Relaxed structures: Pr2CuS4

Hydrostatic pressure was applied to Pr2CuS4. The atoms and the lattice relaxed at each pressure.

Pr2CuS4 (I4/mmm), at 1 GPa, spin-polarized, relaxed in PBEsol (VASP):
{"group": "I4/mmm", "cell": {"a": 4.332, "c": 14.859}, "sites": [["Cu", "2a", 0, 0, 0], ["Pr", "4e", 0, 0, 0.3653], ["S", "4c", 0, 0.5, 0], ["S", "4e", 0, 0, 0.1819]]}

Pr2CuS4 (I4/mmm), at 2 GPa, spin-polarized, relaxed in PBEsol (VASP):
{"group": "I4/mmm", "cell": {"a": 4.317, "c": 14.803}, "sites": [["Cu", "2a", 0, 0, 0], ["Pr", "4e", 0, 0, 0.3653], ["S", "4c", 0, 0.5, 0], ["S", "4e", 0, 0, 0.1817]]}

Pr2CuS4 (I4/mmm), at 3 GPa, spin-polarized, relaxed in PBEsol (VASP):
{"group": "I4/mmm", "cell": {"a": 4.303, "c": 14.749}, "sites": [["Cu", "2a", 0, 0, 0], ["Pr", "4e", 0, 0, 0.3654], ["S", "4c", 0, 0.5, 0], ["S", "4e", 0, 0, 0.1816]]}
